Crystal record: CsKHfF6 (P3m1)

CsKHfF6 was derived from CsRbTiF6 (P3m1; itself made from Cs2SnF6 by substitution) by replacing Ti by Hf, then replacing Rb by K.

How was it computed?
PBEsol: plane-wave DFT (Quantum ESPRESSO), gave the structure
G0W0@PBE: many-body GW (VASP), at the PBEsol geometry
PET-MAD-S 1.6: machine-learned potential, relaxed for itself

Computing times, on virtual CPUs of a shared server
Method | k-points | One run
PBEsol (Quantum ESPRESSO) | 5×5×5 | not given
r2SCAN (GPAW) | 5×5×5 | 4.4 min on 2 CPUs
HSE06@PBE (GPAW) | 3×3×3 | 2 min on 2 CPUs
G0W0@PBE (VASP) | 2×2×2 | not given
PET-MAD-S 1.6 | n/a | under 1 s on 1 CPU
One run is the wall time to compute the 9-atom cell from scratch, at fixed geometry with those k-points, plus any analysis of its bands, orbitals and charges, which differs between methods.

The G0W0@PBE gap is rough, as its k-mesh is coarse.

Where are the atoms?
{"space_group": "P3m1 (No. 156)", "abc_angstrom": [6.18, 6.18, 4.858], "angles": [90, 90, 120], "sites": [["F", "3d", 0.3124, 0.1562, 0.2361], ["F", "3d", 0.155, 0.3099, 0.7796], ["Hf", "1a", 0, 0, 0.0076], ["K", "1c", 0.6667, 0.3333, 0.6439], ["Cs", "1b", 0.3333, 0.6667, 0.3016]]}

What does the calculation predict?
Property | Method and value
Band gap (eV) | PBEsol gives 7.25, G0W0@PBE gives 10.62
Formation energy (eV/atom) | PBEsol gives −3.465, PET-MAD-S 1.6 gives −3.705
Volume per atom (Å³) | PBEsol gives 17.86, PET-MAD-S 1.6 gives 17.74
Bulk modulus (GPa) | PET-MAD-S 1.6 gives 26
Harmonic-mean electron mass (m_e) | PBEsol gives 0.539

In PBEsol the gap is nearly direct; the valence edge is mainly F p. Local-orbital WC in the program SIESTA disagrees on the harmonic-mean electron mass, giving 0.695 m_e. PBE in the program GPAW disagrees on the volume per atom, giving 19.23 Å³.

What is known of its stability?
At 0 K, PBEsol finds it unstable, with imaginary vibration at the zone centre (down to 40i cm⁻¹).